Monoclinic Ba6Ni2S3O5 from first principles

This crystal was built from Ba3NiO4 (R-3c) by replacing 37.5% of the O by S in an ordered pattern.

PBEsol: plane-wave DFT (VASP), gave the structure
HSE06: hybrid DFT (Quantum ESPRESSO), at the PBEsol geometry
PBEsol+U: local-orbital DFT (SIESTA; U = 5 eV on Ni 3d), at the PBEsol geometry

Computing times, on virtual CPUs of a shared AMD EPYC server
Method | k-points | One run
PBEsol (VASP) | 4×4×4 | not given
PBEsol+U (SIESTA) | 4×4×4 | not given
r2SCAN (Quantum ESPRESSO) | 4×4×4 | 95 min on 16 CPUs
SCAN+rVV10 (VASP) | 4×4×4 | not given
HSE06 (Quantum ESPRESSO) | 2×2×2 | 2.3 h on 16 CPUs
One run is the wall time to compute the 16-atom cell from scratch, at fixed geometry with those k-points, plus any analysis of its bands, orbitals and charges, which differs between methods.

The formation energy's elemental references include the S8 molecule. The spins were started parallel, and another order may lie lower.

Monoclinic, C2 (No. 5), with a = 11.959 Å, b = 8.596 Å, c = 7.402 Å, β = 110.9°
S 4c (0.2522, 0.246, 0.245), 2a (0, 0.988, 0)
O 4c (0.1049, 0.352, 0.703), 4c (0.0995, 0.642, 0.217), 2b (0, 0.033, 1/2)
Ni 2b (0, 0.243, 1/2), 2a (0, 0.739, 0)
Ba 4c (0.3008, 0.586, 0.148), 4c (0.3130, 0.430, 0.619), 2b (0, 0.609, 1/2), 2a (0, 0.373, 0)

Property | PBEsol | HSE06 | PBEsol+U
Band gap (eV) | 0.04 | 2.31 | 1.36
Formation energy (eV/atom) | −1.917 | n/a | n/a
Spin moment per atom (μB) | 0.25 | 0.25 | 0.25
Volume per atom (Å³) | 22.22 | n/a | n/a

The PBEsol gap is so narrow that the bands may be crossed or inverted. The machine-learned potential PET-OMat-S disagrees on the volume per atom, giving 24.10 Å³. Hartree-Fock in the program VASP has no result, as it failed a test of convergence. PBEsol+DMFT in the program w2dynamics has no result, as it moved more charge than its fixed density allows.

At 0 K, the machine-learned potential PET-OMat-S finds no imaginary vibration at the zone centre.